Relaxed structures: HfZr2Ti2N5

Biaxial strain was applied to HfZr2Ti2N5 in the (0001) plane. Positive strain is tensile. The atoms and the rest of the lattice relaxed, so that the only stress is the imposed one.

HfZr2Ti2N5 (R3m), relaxed in r2SCAN:
{"group": "R3m", "cell": {"a": 3.146, "c": 38.401}, "sites": [["Hf", "3a", 0, 0, 0.7963], ["N", "3a", 0, 0, 0.0962], ["N", "3a", 0, 0, 0.3052], ["N", "3a", 0, 0, 0.4962], ["N", "3a", 0, 0, 0.7004], ["N", "3a", 0, 0, 0.9021], ["Ti", "3a", 0, 0, 0.0035], ["Ti", "3a", 0, 0, 0.3968], ["Zr", "3a", 0, 0, 0.1999], ["Zr", "3a", 0, 0, 0.6035]]}

HfZr2Ti2N5 (R3m), +0.8% biaxial strain in the (0001) plane, relaxed in PBEsol:
{"group": "R3m", "cell": {"a": 3.148, "c": 37.891}, "sites": [["Hf", "3a", 0, 0, 0.2038], ["N", "3a", 0, 0, 0.098], ["N", "3a", 0, 0, 0.2997], ["N", "3a", 0, 0, 0.5034], ["N", "3a", 0, 0, 0.6947], ["N", "3a", 0, 0, 0.9042], ["Ti", "3a", 0, 0, 0.6032], ["Ti", "3a", 0, 0, 0.9966], ["Zr", "3a", 0, 0, 0.3964], ["Zr", "3a", 0, 0, 0.8001]]}

HfZr2Ti2N5 (R3m), +0.8% biaxial strain in the (0001) plane, relaxed in r2SCAN:
{"group": "R3m", "cell": {"a": 3.171, "c": 38.169}, "sites": [["Hf", "3a", 0, 0, 0.2037], ["N", "3a", 0, 0, 0.0979], ["N", "3a", 0, 0, 0.2996], ["N", "3a", 0, 0, 0.5037], ["N", "3a", 0, 0, 0.6949], ["N", "3a", 0, 0, 0.9037], ["Ti", "3a", 0, 0, 0.6033], ["Ti", "3a", 0, 0, 0.9964], ["Zr", "3a", 0, 0, 0.3965], ["Zr", "3a", 0, 0, 0.8001]]}

HfZr2Ti2N5 (R3m), +1.6% biaxial strain in the (0001) plane, relaxed in PBEsol:
{"group": "R3m", "cell": {"a": 3.173, "c": 37.645}, "sites": [["Hf", "3a", 0, 0, 0.2038], ["N", "3a", 0, 0, 0.098], ["N", "3a", 0, 0, 0.2997], ["N", "3a", 0, 0, 0.5033], ["N", "3a", 0, 0, 0.6948], ["N", "3a", 0, 0, 0.904], ["Ti", "3a", 0, 0, 0.6033], ["Ti", "3a", 0, 0, 0.9965], ["Zr", "3a", 0, 0, 0.3964], ["Zr", "3a", 0, 0, 0.8001]]}

HfZr2Ti2N5 (R3m), +1.6% biaxial strain in the (0001) plane, relaxed in r2SCAN:
{"group": "R3m", "cell": {"a": 3.196, "c": 37.934}, "sites": [["Hf", "3a", 0, 0, 0.7963], ["N", "3a", 0, 0, 0.0965], ["N", "3a", 0, 0, 0.3049], ["N", "3a", 0, 0, 0.4963], ["N", "3a", 0, 0, 0.7003], ["N", "3a", 0, 0, 0.9021], ["Ti", "3a", 0, 0, 0.0037], ["Ti", "3a", 0, 0, 0.3965], ["Zr", "3a", 0, 0, 0.1999], ["Zr", "3a", 0, 0, 0.6035]]}

HfZr2Ti2N5 (R3m), +2.4% biaxial strain in the (0001) plane, relaxed in PBEsol:
{"group": "R3m", "cell": {"a": 3.198, "c": 37.404}, "sites": [["Hf", "3a", 0, 0, 0.2038], ["N", "3a", 0, 0, 0.098], ["N", "3a", 0, 0, 0.2997], ["N", "3a", 0, 0, 0.5033], ["N", "3a", 0, 0, 0.695], ["N", "3a", 0, 0, 0.9039], ["Ti", "3a", 0, 0, 0.6034], ["Ti", "3a", 0, 0, 0.9964], ["Zr", "3a", 0, 0, 0.3964], ["Zr", "3a", 0, 0, 0.8001]]}

HfZr2Ti2N5 (R3m), +2.4% biaxial strain in the (0001) plane, relaxed in r2SCAN:
{"group": "R3m", "cell": {"a": 3.221, "c": 37.705}, "sites": [["Hf", "3a", 0, 0, 0.2038], ["N", "3a", 0, 0, 0.0979], ["N", "3a", 0, 0, 0.2997], ["N", "3a", 0, 0, 0.5036], ["N", "3a", 0, 0, 0.6954], ["N", "3a", 0, 0, 0.9033], ["Ti", "3a", 0, 0, 0.6037], ["Ti", "3a", 0, 0, 0.9962], ["Zr", "3a", 0, 0, 0.3965], ["Zr", "3a", 0, 0, 0.8]]}

HfZr2Ti2N5 (R3m), +2.4% biaxial strain in the (0001) plane, other dimensions held, relaxed in PBEsol:
{"group": "R3m", "cell": {"a": 3.198, "c": 38.133}, "sites": [["Hf", "3a", 0, 0, 0.2037], ["N", "3a", 0, 0, 0.098], ["N", "3a", 0, 0, 0.2997], ["N", "3a", 0, 0, 0.5034], ["N", "3a", 0, 0, 0.6951], ["N", "3a", 0, 0, 0.9037], ["Ti", "3a", 0, 0, 0.6033], ["Ti", "3a", 0, 0, 0.9965], ["Zr", "3a", 0, 0, 0.3965], ["Zr", "3a", 0, 0, 0.8001]]}

HfZr2Ti2N5 (R3m), +2.4% biaxial strain in the (0001) plane, other dimensions held, relaxed in r2SCAN:
{"group": "R3m", "cell": {"a": 3.221, "c": 38.4}, "sites": [["Hf", "3a", 0, 0, 0.2037], ["N", "3a", 0, 0, 0.0978], ["N", "3a", 0, 0, 0.2997], ["N", "3a", 0, 0, 0.5038], ["N", "3a", 0, 0, 0.6954], ["N", "3a", 0, 0, 0.9032], ["Ti", "3a", 0, 0, 0.6036], ["Ti", "3a", 0, 0, 0.9963], ["Zr", "3a", 0, 0, 0.3966], ["Zr", "3a", 0, 0, 0.8]]}
